Crystal record: BaSrAu2S2Cl2 (P4mm)

BaSrAu2S2Cl2 was modelled from BaSrCu2S2F2 (P4mm) by replacing Cu by Au, then replacing F by Cl.

How was it computed?
The geometry is from r2SCAN (VASP, 520 eV cutoff) under symmetry constraints. Single-point runs followed with the hybrid HSE06 (VASP). Values from PBEsol (GPAW) follow a separate relaxation.

Computing times, on virtual CPUs of a shared Intel Xeon server
Method | k-points | One run
r2SCAN (VASP) | 8×8×4 | not given
PBEsol (GPAW) | 8×8×4 | 2.9 min on 4 CPUs
TM (VASP) | 8×8×4 | not given
RS-DDH (VASP) | 4×4×2 | not given
HSE06 (VASP) | 4×4×2 | not given
One run is the wall time to compute the 8-atom cell from scratch, at fixed geometry with those k-points, plus any analysis of its bands, orbitals and charges, which differs between methods. One run of RS-DDH (VASP) leaves out the run for its permittivity.

A machine-learned potential finds that this structure, once disturbed, distorts and gains at least 209 meV per atom. The formation energy's elemental references include the S8 molecule.

What does the calculation predict?
Band gap (eV): r2SCAN gives 0.88, HSE06 gives 1.57, PBEsol gives 0.96
Formation energy (eV/atom): r2SCAN gives −1.487, PBEsol gives −1.325
Volume per atom (Å³): r2SCAN gives 24.55, PBEsol gives 23.46
Harmonic-mean electron mass (m_e): r2SCAN gives 0.301

In r2SCAN the gap is indirect; the valence edge is mainly S p and Au d.

What is known of its stability?
At 0 K, the machine-learned potential PET-MAD-S 1.6 finds it unstable, with imaginary vibration at the zone centre (down to 76i cm⁻¹).

Where are the atoms?
The crystal is tetragonal (P4mm). Its primitive cell in JSON:
{"lattice_angstrom": [[4.6208, 0.0, 0.0], [0.0, 4.6208, 0.0], [0.0, 0.0, 9.1967]], "species": ["Cl", "Cl", "S", "S", "Au", "Au", "Sr", "Ba"], "fractional": [[0.5, 0.0, 0.1949], [0.0, 0.5, 0.1949], [0.0, 0.0, 0.5477], [0.5, 0.5, 0.8447], [0.5, 0.0, 0.6454], [0.0, 0.5, 0.6454], [0.5, 0.5, 0.3759], [0.0, 0.0, 0.9641]]}